Relaxed structures: Fe3In2

Biaxial strain was applied to Fe3In2 in the (0001) plane. Positive strain is tensile. The atoms and the rest of the lattice relaxed, so that the only stress is the imposed one.

Fe3In2 (R-3m), -0.5% biaxial strain in the (0001) plane, spin-polarized, relaxed in PBEsol (VASP):
{"group": "R-3m", "cell": {"a": 5.192, "c": 19.446}, "sites": [["Fe", "18h", 0.0071, 0.5035, 0.1168], ["In", "6c", 0, 0, 0.0955], ["In", "6c", 0, 0, 0.3322]]}

Fe3In2 (R-3m), +0.5% biaxial strain in the (0001) plane, spin-polarized, relaxed in PBEsol (VASP):
{"group": "R-3m", "cell": {"a": 5.244, "c": 19.354}, "sites": [["Fe", "18h", 0.0094, 0.5047, 0.1168], ["In", "6c", 0, 0, 0.0964], ["In", "6c", 0, 0, 0.3317]]}

Fe3In2 (R-3m), +1% biaxial strain in the (0001) plane, spin-polarized, relaxed in PBEsol (VASP):
{"group": "R-3m", "cell": {"a": 5.27, "c": 19.31}, "sites": [["Fe", "18h", 0.0108, 0.5054, 0.1167], ["In", "6c", 0, 0, 0.0969], ["In", "6c", 0, 0, 0.3315]]}

Fe3In2 (R-3m), +1% biaxial strain in the (0001) plane, other dimensions held, spin-polarized, relaxed in PBEsol (VASP):
{"group": "R-3m", "cell": {"a": 5.27, "c": 19.397}, "sites": [["Fe", "18h", 0.0118, 0.5059, 0.1166], ["In", "6c", 0, 0, 0.0975], ["In", "6c", 0, 0, 0.3313]]}
